Relaxed structures: CoNiB2

One point defect at a time was put into CoNiB2: B vacancy (site 1 of 2); B vacancy (site 2 of 2); Co vacancy. The perfect cell has 24 atoms. Its lattice was held, and the atoms relaxed.

A neutral B vacancy (site 1 of 2) in CoNiB2 (Amm2), 24-atom cell, relaxed in PBE (VASP):
{"group": "Imm2", "cell": {"a": 5.978, "b": 8.766, "c": 7.27}, "sites": [["B", "2a", 0, 0, 0.8237], ["B", "4c", 0.2469, 0.5, 0.1861], ["B", "4d", 0, 0.1743, 0.3192], ["B", "4d", 0, 0.3353, 0.8235], ["B", "8e", 0.2498, 0.3333, 0.6788], ["Co", "4c", 0.2432, 0, 0.3905], ["Co", "8e", 0.2402, 0.1699, 0.8892], ["Ni", "2a", 0, 0, 0.1066], ["Ni", "2b", 0, 0.5, 0.6098], ["Ni", "4d", 0, 0.1692, 0.6029], ["Ni", "4d", 0, 0.3441, 0.1113]]}

A neutral B vacancy (site 2 of 2) in CoNiB2 (Amm2), 24-atom cell, relaxed in PBE (VASP):
{"group": "Imm2", "cell": {"a": 5.978, "b": 8.766, "c": 7.27}, "sites": [["B", "2b", 0, 0.5, 0.9318], ["B", "4c", 0.2454, 0, 0.5701], ["B", "4d", 0, 0.1649, 0.9283], ["B", "4d", 0, 0.3245, 0.4329], ["B", "8e", 0.2496, 0.3322, 0.5726], ["Co", "2a", 0, 0, 0.13], ["Co", "2b", 0, 0.5, 0.641], ["Co", "4d", 0, 0.1562, 0.6421], ["Co", "4d", 0, 0.3287, 0.1424], ["Ni", "4c", 0.2416, 0.5, 0.356], ["Ni", "8e", 0.2473, 0.3348, 0.858]]}

A neutral Co vacancy in CoNiB2 (Amm2), 24-atom cell, spin-polarized, relaxed in PBE (VASP):
{"group": "Imm2", "cell": {"a": 5.978, "b": 8.766, "c": 7.27}, "sites": [["B", "2a", 0, 0, 0.4478], ["B", "2b", 0, 0.5, 0.9294], ["B", "4c", 0.248, 0.5, 0.0732], ["B", "4d", 0, 0.1651, 0.9342], ["B", "4d", 0, 0.3305, 0.4272], ["B", "8e", 0.2495, 0.1688, 0.0676], ["Co", "2b", 0, 0.5, 0.6366], ["Co", "4d", 0, 0.1715, 0.6465], ["Co", "4d", 0, 0.328, 0.1432], ["Ni", "4c", 0.2456, 0, 0.8596], ["Ni", "8e", 0.245, 0.1575, 0.3513]]}
